Relaxed structures: Y2ScInN4

In Y2ScInN4, one N atom in 16 (next to 3 In, 2 Sc and 1 Y) was replaced by C, P or As. All runs used one cell of 32 atoms, in which the atoms and the lattice relaxed.

Y2ScInN4 (Pmm2), relaxed in r2SCAN:
{"group": "Pmm2", "cell": {"a": 4.777, "b": 4.791, "c": 9.377}, "sites": [["In", "1a", 0, 0, 0.5036], ["In", "1c", 0.5, 0, 0.7519], ["N", "1a", 0, 0, 0.2485], ["N", "1a", 0, 0, 0.7436], ["N", "1b", 0, 0.5, 0.5117], ["N", "1b", 0, 0.5, 0.9873], ["N", "1c", 0.5, 0, 0.506], ["N", "1c", 0.5, 0, 0.9978], ["N", "1d", 0.5, 0.5, 0.2428], ["N", "1d", 0.5, 0.5, 0.7603], ["Sc", "1b", 0, 0.5, 0.7514], ["Sc", "1d", 0.5, 0.5, 0.9926], ["Y", "1a", 0, 0, 0.9906], ["Y", "1b", 0, 0.5, 0.2505], ["Y", "1c", 0.5, 0, 0.2498], ["Y", "1d", 0.5, 0.5, 0.5116]]}

Y2ScInN4 (Pmm2), relaxed in PBEsol:
{"group": "Pmm2", "cell": {"a": 4.746, "b": 4.761, "c": 9.323}, "sites": [["In", "1a", 0, 0, 0.5026], ["In", "1c", 0.5, 0, 0.7523], ["N", "1a", 0, 0, 0.2463], ["N", "1a", 0, 0, 0.7438], ["N", "1b", 0, 0.5, 0.5115], ["N", "1b", 0, 0.5, 0.9874], ["N", "1c", 0.5, 0, 0.5048], ["N", "1c", 0.5, 0, 0.9992], ["N", "1d", 0.5, 0.5, 0.2432], ["N", "1d", 0.5, 0.5, 0.7604], ["Sc", "1b", 0, 0.5, 0.7518], ["Sc", "1d", 0.5, 0.5, 0.9936], ["Y", "1a", 0, 0, 0.9909], ["Y", "1b", 0, 0.5, 0.2507], ["Y", "1c", 0.5, 0, 0.2498], ["Y", "1d", 0.5, 0.5, 0.5118]]}

C substituting for N (next to 3 In, 2 Sc and 1 Y) in Y2ScInN4 (Pmm2), 1 in 16, relaxed in r2SCAN:
32
Lattice="-4.8098 4.7764 0 4.8098 4.7764 0 0 -4.7764 -9.4003" pbc="T T T"
N -2.398 0 -9.292
Y 0 0 -9.313
N 2.398 0 -9.292
Sc -2.405 2.388 -9.338
Sc 2.405 2.388 -9.338
Y 0 4.776 -9.325
In 0 -2.42 -7.08
Sc -2.384 0 -7.065
Sc 2.384 0 -7.065
N -2.405 2.388 -7.148
In 0 2.42 -7.08
N 2.405 2.388 -7.148
N 0 0 -7.01
C 0 4.776 -6.941
N -2.369 0 -4.793
N 2.369 0 -4.793
Y -2.405 2.388 -4.811
Y 2.405 2.388 -4.811
N 0 -2.352 -4.743
In 0 0 -4.743
N 0 2.352 -4.743
In 0 4.776 -4.693
Y -2.412 4.776 -2.352
N 0 4.776 -2.378
Y 2.412 4.776 -2.352
N 0 0 -2.298
N -2.405 2.388 -2.282
Y 0 2.381 -2.348
N 2.405 2.388 -2.282
Y 0 7.171 -2.348
N 0 2.397 0
N 0 7.155 0

C substituting for N (next to 3 In, 2 Sc and 1 Y) in Y2ScInN4 (Pmm2), 1 in 16, relaxed in PBEsol:
32
Lattice="-4.7786 4.7448 0 4.7786 4.7448 0 0 -4.7448 -9.3449" pbc="T T T"
Y 0 0 -9.265
Sc -2.389 2.372 -9.29
Sc 2.389 2.372 -9.29
Y 0 4.745 -9.27
N -2.383 0 -9.235
N 2.383 0 -9.235
N -2.389 2.372 -7.107
N 2.389 2.372 -7.107
In 0 -2.41 -7.042
Sc -2.363 0 -7.024
N 0 0 -6.971
Sc 2.363 0 -7.024
In 0 2.41 -7.042
C 0 4.745 -6.901
N -2.356 0 -4.765
N 2.356 0 -4.765
Y -2.389 2.372 -4.784
Y 2.389 2.372 -4.784
N 0 -2.337 -4.705
In 0 0 -4.705
N 0 2.337 -4.705
In 0 4.745 -4.66
N 0 0 -2.267
N -2.389 2.372 -2.273
Y 0 2.366 -2.335
N 2.389 2.372 -2.273
Y -2.396 4.745 -2.342
N 0 4.745 -2.339
Y 2.396 4.745 -2.342
Y 0 7.124 -2.335
N 0 2.381 -0.012
N 0 7.108 -0.012

P substituting for N (next to 3 In, 2 Sc and 1 Y) in Y2ScInN4 (Pmm2), 1 in 16, relaxed in r2SCAN:
32
Lattice="-4.8507 4.8272 0.0042 4.8476 4.8241 0.0058 -0.0001 -4.8356 -9.519" pbc="T T T"
N 0.088 -2.402 -9.511
Sc 2.335 -2.356 -9.451
Y -0.027 -0.002 -9.511
N -2.416 -0.088 -9.4
N 2.391 -0.086 -9.397
Sc 2.325 2.471 -9.449
In -0.025 -2.318 -7.17
Sc -2.272 0.086 -7.185
Sc 2.251 0.092 -7.183
N -2.401 2.296 -7.238
In -0.023 2.3 -7.171
N 2.41 2.307 -7.234
N -0.008 -0.022 -7.117
P -0.008 4.798 -6.928
Y -2.434 2.432 -4.884
Y 2.393 2.439 -4.879
N -0.01 -2.352 -4.771
N -2.354 0.002 -4.8
N 2.331 0.001 -4.8
In -0.017 0.005 -4.72
N -0.012 2.349 -4.743
In -0.035 4.853 -4.533
Y -0.023 2.404 -2.377
Y -2.47 4.842 -2.387
Y 2.424 4.84 -2.391
Y -0.025 7.267 -2.37
N -0.023 0.006 -2.295
N -2.437 2.412 -2.293
N 2.413 2.41 -2.292
N -0.025 4.834 -2.343
Y 4.815 4.84 -0.016
N 0.084 7.224 -0.003

P substituting for N (next to 3 In, 2 Sc and 1 Y) in Y2ScInN4 (Pmm2), 1 in 16, relaxed in PBEsol:
32
Lattice="-4.8196 4.7921 0.004 4.8167 4.7892 0.0072 -0.0017 -4.8018 -9.4648" pbc="T T T"
Sc 2.315 -2.348 -9.407
Sc 2.307 2.445 -9.405
N -2.403 -0.082 -9.345
N 2.376 -0.08 -9.341
Sc -2.256 0.079 -7.151
N -2.391 2.279 -7.198
N 2.396 2.293 -7.193
In -0.022 -2.303 -7.134
N -0.009 -0.024 -7.079
Sc 2.232 0.089 -7.148
In -0.022 2.279 -7.135
P -0.011 4.762 -6.879
Y -2.419 2.415 -4.86
Y 2.378 2.42 -4.854
N -2.347 0.002 -4.772
N 2.317 0.001 -4.772
N -0.011 -2.338 -4.736
In -0.018 0.005 -4.683
N -0.013 2.337 -4.708
In -0.032 4.816 -4.491
Y -0.024 2.387 -2.363
Y -2.455 4.807 -2.375
Y 2.408 4.806 -2.376
Y -0.025 7.216 -2.357
N -0.028 0.007 -2.267
N -2.422 2.393 -2.281
N 2.396 2.391 -2.28
N -0.029 4.799 -2.307
N 0.098 2.415 -0.005
Y -0.029 4.798 0.005
Y 4.782 4.803 -0.008
N 0.094 7.173 -0.013

As substituting for N (next to 3 In, 2 Sc and 1 Y) in Y2ScInN4 (Pmm2), 1 in 16, relaxed in r2SCAN:
32
Lattice="-4.8587 4.8349 0.0037 4.8626 4.8388 0.0103 -0.0085 -4.8508 -9.5574" pbc="T T T"
Sc -2.366 -2.37 -9.509
N 2.388 -0.101 -9.45
Sc -2.349 2.467 -9.508
N -2.424 -0.099 -9.45
N -2.442 2.286 -7.28
N 2.367 2.274 -7.282
In 0.008 -2.31 -7.22
N -0.028 -0.04 -7.171
Sc -2.269 0.096 -7.24
Sc 2.22 0.09 -7.242
In 0 2.257 -7.225
As -0.035 4.787 -6.947
Y -2.405 2.45 -4.919
Y 2.417 2.423 -4.92
N -0.013 -2.359 -4.796
N -2.358 -0.007 -4.818
N 2.312 -0.005 -4.818
N -0.011 2.329 -4.756
In -0.006 -0.004 -4.734
In 0.058 4.876 -4.517
Y 0.005 2.402 -2.401
Y -2.451 4.846 -2.422
N 0.006 4.839 -2.353
Y 2.464 4.848 -2.402
Y 0.007 7.282 -2.389
N 0.001 -0.001 -2.309
N -2.439 2.41 -2.309
N 2.422 2.41 -2.306
Y 0.017 0.012 -0.052
N -0.117 2.434 -0.007
Y 0.005 4.834 -0.022
N -0.115 7.23 -0.021

As substituting for N (next to 3 In, 2 Sc and 1 Y) in Y2ScInN4 (Pmm2), 1 in 16, relaxed in PBEsol:
32
Lattice="-4.8249 4.8016 0.0065 4.8287 4.8054 0.0094 -0.0048 -4.8192 -9.508" pbc="T T T"
Sc -2.347 -2.362 -9.47
Sc -2.334 2.442 -9.468
N -2.405 -0.093 -9.398
N 2.376 -0.096 -9.4
In 0.004 -2.296 -7.189
Sc -2.242 0.094 -7.209
Sc 2.206 0.082 -7.213
In 0 2.236 -7.196
N -2.422 2.274 -7.243
N 2.363 2.256 -7.247
N -0.021 -0.043 -7.135
As -0.024 4.75 -6.899
Y -2.391 2.428 -4.896
Y 2.398 2.412 -4.901
N -0.012 -2.345 -4.763
N -2.338 -0.007 -4.792
N 2.311 -0.005 -4.79
In -0.004 -0.004 -4.699
N -0.009 2.319 -4.723
In 0.037 4.839 -4.475
Y 0.005 2.385 -2.387
Y -2.435 4.813 -2.406
Y 2.447 4.815 -2.394
Y 0.007 7.233 -2.376
N 0.007 -0.001 -2.283
N -2.421 2.391 -2.295
N 2.407 2.393 -2.293
N 0.01 4.806 -2.318
Y 0.017 0.011 -0.045
N -0.119 2.417 -0.02
Y 0.007 4.8 -0.025
N -0.116 7.182 -0.031
